Relaxed structures: CaCuBi

The crystal structure of CaCuBi was changed from P63/mmc to P63mc, Pnma or F-43m. The composition was held, and the atoms and the lattice relaxed within each structure's symmetry.

CaCuBi (P63/mmc), unstable to distortion according to a learned potential, relaxed in PBEsol (our DFT code):
{"group": "P6_3/mmc", "cell": {"a": 4.53, "c": 8.101}, "sites": [["Bi", "2d", "1/3", "2/3", 0.75], ["Ca", "2a", 0, 0, 0], ["Cu", "2c", "1/3", "2/3", 0.25]]}

CaCuBi (P63/mmc), unstable to distortion according to a learned potential, relaxed in SOGGA (VASP):
{"group": "P6_3/mmc", "cell": {"a": 4.526, "c": 8.013}, "sites": [["Bi", "2d", "1/3", "2/3", 0.75], ["Ca", "2a", 0, 0, 0], ["Cu", "2c", "1/3", "2/3", 0.25]]}

CaCuBi (P63/mmc), unstable to distortion according to a learned potential, relaxed in r2SCAN (VASP):
{"group": "P6_3/mmc", "cell": {"a": 4.557, "c": 8.304}, "sites": [["Bi", "2d", "1/3", "2/3", 0.75], ["Ca", "2a", 0, 0, 0], ["Cu", "2c", "1/3", "2/3", 0.25]]}

CaCuBi (P63mc), relaxed in SOGGA (VASP):
{"group": "P6_3mc", "cell": {"a": 4.586, "c": 7.474}, "sites": [["Bi", "2b", "1/3", "2/3", 0.7731], ["Ca", "2a", 0, 0, 0.0002], ["Cu", "2b", "1/3", "2/3", 0.1828]]}

CaCuBi (P63mc), relaxed in r2SCAN (VASP) (doubtful: it relaxed to a cell whose proportions differ from the given one's by over 8%):
{"group": "P6_3mc", "cell": {"a": 4.558, "c": 8.3}, "sites": [["Bi", "2b", "1/3", "2/3", 0.7388], ["Ca", "2a", 0, 0, 0.4868], ["Cu", "2b", "1/3", "2/3", 0.2305]]}

CaCuBi (Pnma), relaxed in SOGGA (VASP):
{"group": "Pnma", "cell": {"a": 7.551, "b": 4.617, "c": 7.85}, "sites": [["Bi", "4c", 0.2133, 0.25, 0.4072], ["Ca", "4c", 0.0045, 0.25, 0.7896], ["Cu", "4c", 0.1733, 0.75, 0.5802]]}

CaCuBi (F-43m), relaxed in SOGGA (VASP):
{"group": "F-43m", "cell": {"a": 6.558}, "sites": [["Bi", "4b", 0, 0, 0.5], ["Ca", "4a", 0, 0, 0], ["Cu", "4c", 0.25, 0.25, 0.25]]}
